Relaxed structures: Cd6S5Se

In Cd6S5Se, a fraction x of the Cd atoms was replaced by Hg. Every composition used one cell of 24 atoms with 12 of these sites, and the atoms and the lattice relaxed.

Cd6S5Se (Cm), relaxed in r2SCAN (VASP):
{"group": "Cm", "cell": {"a": 7.257, "b": 4.193, "c": 20.658, "beta": 96.71}, "sites": [["Cd", "2a", 0.0003, 0, 0.0011], ["Cd", "2a", 0.0578, 0.5, 0.6727], ["Cd", "2a", 0.1648, 0, 0.4943], ["Cd", "2a", 0.2764, 0.5, 0.3298], ["Cd", "2a", 0.2792, 0, 0.8366], ["Cd", "2a", 0.3882, 0, 0.1653], ["S", "2a", 0.0415, 0, 0.1254], ["S", "2a", 0.0993, 0.5, 0.7967], ["S", "2a", 0.318, 0.5, 0.4541], ["S", "2a", 0.3203, 0, 0.9609], ["S", "2a", 0.4296, 0, 0.2896], ["Se", "2a", 0.2081, 0, 0.6237]]}

Cd6S5Se (Cm), relaxed in PBEsol (VASP):
{"group": "Cm", "cell": {"a": 7.193, "b": 4.158, "c": 20.487, "beta": 96.71}, "sites": [["Cd", "2a", 0.0002, 0, 0.0011], ["Cd", "2a", 0.0578, 0.5, 0.6729], ["Cd", "2a", 0.1649, 0, 0.4941], ["Cd", "2a", 0.2763, 0.5, 0.3297], ["Cd", "2a", 0.279, 0, 0.8367], ["Cd", "2a", 0.3884, 0, 0.1653], ["S", "2a", 0.0416, 0, 0.1254], ["S", "2a", 0.0992, 0.5, 0.7968], ["S", "2a", 0.3181, 0.5, 0.454], ["S", "2a", 0.3204, 0, 0.961], ["S", "2a", 0.4295, 0, 0.2896], ["Se", "2a", 0.2079, 0, 0.6235]]}

Cd5HgS5Se (Pm), relaxed in PBEsol (VASP):
{"group": "Pm", "cell": {"a": 7.199, "b": 4.165, "c": 20.53, "beta": 96.7}, "sites": [["Cd", "1a", 0.1649, 0, 0.4935], ["Cd", "1a", 0.2796, 0, 0.8368], ["Cd", "1a", 0.3889, 0, 0.1655], ["Cd", "1a", 0.5588, 0, 0.6735], ["Cd", "1a", 0.7755, 0, 0.33], ["Cd", "1a", 0.9997, 0, 0.0005], ["Cd", "1b", 0.277, 0.5, 0.3296], ["Cd", "1b", 0.5, 0.5, 0.0009], ["Cd", "1b", 0.6649, 0.5, 0.4941], ["Cd", "1b", 0.7787, 0.5, 0.8368], ["Hg", "1b", 0.0578, 0.5, 0.6733], ["Hg", "1b", 0.888, 0.5, 0.1658], ["S", "1a", 0.0431, 0, 0.1246], ["S", "1a", 0.3205, 0, 0.9609], ["S", "1a", 0.4294, 0, 0.2895], ["S", "1a", 0.5996, 0, 0.7969], ["S", "1a", 0.8178, 0, 0.4542], ["S", "1b", 0.0996, 0.5, 0.7977], ["S", "1b", 0.3183, 0.5, 0.4537], ["S", "1b", 0.5392, 0.5, 0.125], ["S", "1b", 0.82, 0.5, 0.9609], ["S", "1b", 0.9296, 0.5, 0.2908], ["Se", "1a", 0.2104, 0, 0.6227], ["Se", "1b", 0.7054, 0.5, 0.6233]]}

Cd5Hg7S10Se2 (Pm), relaxed in PBEsol (VASP):
{"group": "Pm", "cell": {"a": 7.224, "b": 4.182, "c": 20.631, "beta": 96.67}, "sites": [["Cd", "1a", 0.2795, 0, 0.8369], ["Cd", "1a", 0.3879, 0, 0.1652], ["Cd", "1a", 0.5599, 0, 0.6734], ["Cd", "1a", 0.7772, 0, 0.3295], ["Cd", "1a", 0.9986, 0, 0.0015], ["Hg", "1a", 0.1653, 0, 0.4935], ["Hg", "1b", 0.0591, 0.5, 0.674], ["Hg", "1b", 0.2768, 0.5, 0.3284], ["Hg", "1b", 0.4975, 0.5, 0.0013], ["Hg", "1b", 0.6654, 0.5, 0.4938], ["Hg", "1b", 0.7791, 0.5, 0.8379], ["Hg", "1b", 0.8876, 0.5, 0.1654], ["S", "1a", 0.0427, 0, 0.1251], ["S", "1a", 0.3163, 0, 0.9602], ["S", "1a", 0.4324, 0, 0.2887], ["S", "1a", 0.5977, 0, 0.7963], ["S", "1a", 0.8182, 0, 0.4533], ["S", "1b", 0.1012, 0.5, 0.7976], ["S", "1b", 0.3184, 0.5, 0.4534], ["S", "1b", 0.539, 0.5, 0.1258], ["S", "1b", 0.8208, 0.5, 0.9621], ["S", "1b", 0.9279, 0.5, 0.2901], ["Se", "1a", 0.2108, 0, 0.6233], ["Se", "1b", 0.7075, 0.5, 0.6238]]}

Cd3Hg9S10Se2 (Pm), relaxed in PBEsol (VASP):
{"group": "Pm", "cell": {"a": 7.236, "b": 4.188, "c": 20.673, "beta": 96.68}, "sites": [["Cd", "1a", 0.3885, 0, 0.165], ["Cd", "1b", 0.6654, 0.5, 0.4934], ["Cd", "1b", 0.7789, 0.5, 0.8369], ["Hg", "1a", 0.165, 0, 0.4933], ["Hg", "1a", 0.2798, 0, 0.8372], ["Hg", "1a", 0.5587, 0, 0.674], ["Hg", "1a", 0.7751, 0, 0.3298], ["Hg", "1a", 0.9994, 0, 0.0012], ["Hg", "1b", 0.0574, 0.5, 0.6736], ["Hg", "1b", 0.2764, 0.5, 0.3291], ["Hg", "1b", 0.5012, 0.5, 0.0018], ["Hg", "1b", 0.8881, 0.5, 0.1655], ["S", "1a", 0.0429, 0, 0.1255], ["S", "1a", 0.3207, 0, 0.9611], ["S", "1a", 0.4288, 0, 0.2885], ["S", "1a", 0.6017, 0, 0.7972], ["S", "1a", 0.8166, 0, 0.4547], ["S", "1b", 0.0979, 0.5, 0.7968], ["S", "1b", 0.3202, 0.5, 0.4538], ["S", "1b", 0.5399, 0.5, 0.1261], ["S", "1b", 0.8198, 0.5, 0.9601], ["S", "1b", 0.929, 0.5, 0.29], ["Se", "1a", 0.2082, 0, 0.6232], ["Se", "1b", 0.7072, 0.5, 0.6225]]}

Hg6S5Se (Cm), relaxed in r2SCAN (VASP):
{"group": "Cm", "cell": {"a": 7.317, "b": 4.229, "c": 20.897, "beta": 96.68}, "sites": [["Hg", "2a", 0.1122, 0.5, 0.8345], ["Hg", "2a", 0.2202, 0.5, 0.1629], ["Hg", "2a", 0.2242, 0, 0.6705], ["Hg", "2a", 0.3355, 0.5, 0.5063], ["Hg", "2a", 0.4417, 0, 0.3266], ["Hg", "2a", 0.4996, 0.5, 0.9987], ["S", "2a", 0.0706, 0.5, 0.7103], ["S", "2a", 0.1798, 0.5, 0.0392], ["S", "2a", 0.1819, 0, 0.546], ["S", "2a", 0.4005, 0, 0.2036], ["S", "2a", 0.4587, 0.5, 0.8746], ["Se", "2a", 0.2916, 0.5, 0.3768]]}

Hg6S5Se (Cm), relaxed in PBEsol (VASP):
{"group": "Cm", "cell": {"a": 7.258, "b": 4.195, "c": 20.725, "beta": 96.68}, "sites": [["Hg", "2a", 0.0003, 0, 0.0013], ["Hg", "2a", 0.0583, 0.5, 0.6734], ["Hg", "2a", 0.1645, 0, 0.4937], ["Hg", "2a", 0.2759, 0.5, 0.3295], ["Hg", "2a", 0.2796, 0, 0.8371], ["Hg", "2a", 0.3879, 0, 0.1655], ["S", "2a", 0.0414, 0, 0.1254], ["S", "2a", 0.0994, 0.5, 0.7965], ["S", "2a", 0.318, 0.5, 0.454], ["S", "2a", 0.3203, 0, 0.9609], ["S", "2a", 0.4294, 0, 0.2897], ["Se", "2a", 0.2083, 0, 0.6231]]}
